Computed properties of LaAu3Al2 (P6/mmm)

This crystal was built from LaAg3Al2 (P6/mmm) by replacing Ag by Au.

Structure relaxed by r2SCAN in our DFT code. Also run on that structure: PBEsol+SOC (VASP). Relaxed separately: the hybrid HSE06 (our DFT code) and PBEsol (our DFT code).

Computing times, on virtual CPUs of a shared AMD EPYC server
Method | k-points | One run
r2SCAN (our DFT code) | 8×8×9 | 28 s on 1 CPU
r2SCAN (VASP) | 8×8×9 | not given
PBEsol (our DFT code) | 8×8×9 | 18 s on 1 CPU
PBEsol+SOC (VASP) | 8×8×9 | not given
r2SCAN+rVV10 (VASP) | 8×8×9 | not given
MS-PBEl (VASP) | 8×8×9 | not given
HSE12s (our DFT code) | 7×7×7 | 61 s on 4 CPUs
HSE06 (our DFT code) | 7×7×7 | 50 s on 4 CPUs
RPA@r2SCAN (VASP) | n/a | not given
One run is the wall time to compute the 6-atom cell from scratch, at fixed geometry with those k-points, plus any analysis of its bands, orbitals and charges, which differs between methods. The RPA's time for a cell covers about twenty starts of its program, on the primitive cell and several k-meshes, which count as one run.

A machine-learned potential finds that this structure, once disturbed, distorts and gains at least 16 meV per atom. HSE06 tends to make a metal's bands too wide and its moments too large, so a GGA is often nearer to measurement. The density of states is a broadened average over interpolated bands, and can be 20% or more from the value at the Fermi level itself.

The crystal is hexagonal (P6/mmm). Its primitive cell in POSCAR format:
LaAu3Al2
1.0
5.8277 0 0
-2.9139 5.0469 0
0 0 4.0831
Al Au La
2 3 1
Direct
0.3333 0.6667 0
0.6667 0.3333 0
0.5 0 0.5
0.5 0.5 0.5
0 0.5 0.5
0 0 0

Property | Method and value
Formation energy (eV/atom) | r2SCAN gives −0.648, HSE06 gives −0.658, PBEsol gives −0.624
Volume per atom (Å³) | r2SCAN gives 20.02, HSE06 gives 20.12, PBEsol gives 19.61
Bulk modulus (GPa) | HSE06 gives 107, PBEsol gives 117
Density of states at E_F (states/eV per atom) | r2SCAN gives 0.47, HSE06 gives 0.36, PBEsol gives 0.53, PBEsol+SOC gives 0.55
Shear modulus (GPa) | PBEsol gives 43
Debye temperature from elasticity (K) | PBEsol gives 244
Highest phonon at Γ (cm⁻¹) | HSE06 gives 311, PBEsol gives 313

It has no band gap in r2SCAN. It has none in HSE12s or HSE06 either.

At 0 K, PBEsol finds a vibration that is very soft or unstable, though the hybrid HSE12s in our DFT code finds no imaginary vibration at the zone centre. The RPA's numerical error is about 5 meV per atom in a crystal with a clear gap and 15 in one without, or at times three times that, so it doesn't resolve smaller differences. In RPA@r2SCAN (VASP), at the r2SCAN geometry, this crystal's formation energy from the elements is −0.577 eV/atom.